Relaxed structures: NpMo6Se8

Biaxial strain was applied to NpMo6Se8 in the (0001) plane. Positive strain is tensile. Indices refer to the conventional cell of the ordered crystal (R-3). The atoms and the rest of the lattice relaxed, so that the only stress is the imposed one.

NpMo6Se8 (R-3), +1% biaxial strain in the (0001) plane, spin-polarized, relaxed in PBEsol (VASP):
{"group": "R-3", "cell": {"a": 9.343, "c": 11.782}, "sites": [["Mo", "18f", 0.0196, 0.8453, 0.405], ["Np", "3a", 0, 0, 0], ["Se", "6c", 0, 0, 0.2378], ["Se", "18f", 0.0098, 0.3815, 0.7506]]}

NpMo6Se8 (R-3), +1.5% biaxial strain in the (0001) plane, spin-polarized, relaxed in PBEsol (VASP):
{"group": "R-3", "cell": {"a": 9.389, "c": 11.753}, "sites": [["Mo", "18f", 0.0195, 0.846, 0.405], ["Np", "3a", 0, 0, 0], ["Se", "6c", 0, 0, 0.2375], ["Se", "18f", 0.0085, 0.3814, 0.7499]]}

NpMo6Se8 (R-3), +1.5% biaxial strain in the (0001) plane, other dimensions held, spin-polarized, relaxed in PBEsol (VASP):
{"group": "R-3", "cell": {"a": 9.389, "c": 11.85}, "sites": [["Mo", "18f", 0.0194, 0.846, 0.4055], ["Np", "3a", 0, 0, 0], ["Se", "6c", 0, 0, 0.2386], ["Se", "18f", 0.0083, 0.3809, 0.7502]]}
